Ti3Co (Immm)

This crystal was modelled from Ti3Fe (Immm) by replacing Fe by Co.

The geometry is from r2SCAN (our DFT code, 500 eV cutoff) under symmetry constraints. Single-point runs followed with RPA@r2SCAN (VASP). Values from the hybrid HSE06 (our DFT code) and PBEsol (our DFT code) follow a separate relaxation.

Computing times, on virtual CPUs of a shared AMD EPYC server
Method | k-points | One run
r2SCAN (our DFT code) | 13×13×13 | 68 s on 1 CPU
PBEsol (our DFT code) | 13×13×13 | 50 s on 1 CPU
r2SCAN (our DFT code, second run) | 13×13×13 | 48 s on 1 CPU
HSE06 (our DFT code) | 11×11×11 | 32 s on 8 CPUs
RPA@r2SCAN (VASP) | n/a | not given
PBEsol+DMFT (w2dynamics) | 12×12×12 | not given
One run is the wall time to compute the 4-atom cell from scratch, at fixed geometry with those k-points, plus any analysis of its bands, orbitals and charges, which differs between methods. The RPA's time for a cell covers about twenty starts of its program, on the primitive cell and several k-meshes, which count as one run. DMFT's k-points and times are for primitive cells, which can have fewer atoms, and one run covers its bands and all the iterations of its loop.

The properties listed below are for a state with no moment on Co. The RPA's numerical error is about 5 meV per atom in a crystal with a clear gap and 15 in one without, or at times three times that, so it doesn't resolve smaller differences. Its formation energies count from magnetic elements whose own energies can be 0.1 to 0.2 eV per atom off. The Fermi velocity is from interpolated bands, which at times puts it 10 to 20% too low. HSE06 tends to make a metal's bands too wide and its moments too large, so a GGA is often nearer to measurement. The density of states is a broadened average over interpolated bands, and can be 20% or more from the value at the Fermi level itself.

Formation energy (eV/atom): r2SCAN gives −0.136, HSE06 gives −0.027, PBEsol gives −0.208, RPA@r2SCAN gives −0.125
Volume per atom (Å³): r2SCAN gives 14.77, HSE06 gives 14.70, PBEsol gives 14.35
Bulk modulus (GPa): PBEsol gives 144
Density of states at E_F (states/eV per atom): r2SCAN gives 1.09, HSE06 gives 0.78, PBEsol gives 1.19
Shear modulus (GPa): PBEsol gives 56
Debye temperature from elasticity (K): PBEsol gives 425
Highest phonon at Γ (cm⁻¹): r2SCAN gives 310, HSE06 gives 306, PBEsol gives 315
Mean Fermi velocity (10⁵ m/s): r2SCAN gives 2.5, HSE06 gives 3.4, PBEsol gives 2.4

It has no band gap in r2SCAN, and the states at the Fermi level are mainly Ti d. It has none in HSE06 either. Dynamical mean-field theory (PBEsol+DMFT in w2dynamics; U = 7.3 eV and J = 0.88 eV on Co d; U = 3.7 eV and J = 0.57 eV on Ti d) describes the paramagnet at 600 K. Such results depend on U and J. The paramagnet is a Fermi liquid. It has a mass enhancement of 1.3 and no large unscreened d moment.

At 0 K, r2SCAN finds no imaginary vibration at the zone centre.

The crystal is orthorhombic (Immm). Its primitive cell in fractional coordinates:
a, b, c = 3.068, 4.366, 5.156 Å; α, β, γ = 115.05°, 107.31°, 90°
Ti 0 0 0
Ti 0.2269 0.7269 0.4539
Ti 0.7731 0.2731 0.5461
Co 0.5 0.5 0